Crystal record: Fe3PtPd4Ni4 (Pm)

The starting structure is that of Ni3Fe (Pm-3m), with 1/9 of the Ni replaced by Pt and 4/9 of the Ni replaced by Pd in one ordered arrangement.

Method
The geometry is from PBE (VASP, 450 eV cutoff) under symmetry constraints. Values from the machine-learned potential SevenNet-0 follow a separate relaxation.

Computing times, on virtual CPUs of a shared server
Method | k-points | One run
PBE (VASP) | 6×8×4 | 3.3 min on 16 CPUs
SevenNet-0 | n/a | under 1 s on 1 CPU
One run is the wall time to compute the 12-atom cell from scratch, at fixed geometry with those k-points, plus any analysis of its bands, orbitals and charges, which differs between methods.

The density of states is a broadened average over interpolated bands, and can be 20% or more from the value at the Fermi level itself. The spins were started parallel, and another order may lie lower. The k-mesh alone can make changes of about 3% in the density of states, so its trend here is hardly resolved.

Structure
data_Fe3PtPd4Ni4
_symmetry_space_group_name_H-M 'Pm'
_symmetry_Int_Tables_number 6
_cell_length_a 5.371
_cell_length_b 3.689
_cell_length_c 8.439
_cell_angle_alpha 90
_cell_angle_beta 108.34
_cell_angle_gamma 90
loop_
_atom_site_label
_atom_site_fract_x
_atom_site_fract_y
_atom_site_fract_z
Fe1 0.0177 0 0.9935
Fe2 0.6592 0 0.3264
Fe3 0.3277 0 0.6796
Ni1 0.3265 0.5 0.153
Ni2 0.8515 0 0.6775
Ni3 0.4774 0 0.9982
Ni4 0.1685 0.5 0.8393
Pd1 0.1715 0 0.3226
Pd2 0.8168 0.5 0.1623
Pd3 0.5093 0.5 0.5005
Pd4 0.666 0.5 0.8347
Pt1 0.0079 0.5 0.5123

Stability
At 0 K, SevenNet-0 finds no imaginary vibration in a supercell of 48 atoms.

Properties
Formation energy (eV/atom): PBE gives −0.084, SevenNet-0 gives −0.031
Bulk modulus (GPa): SevenNet-0 gives 150
Density of states within 0.4 eV of E_F (states/eV per atom): PBE gives 0.93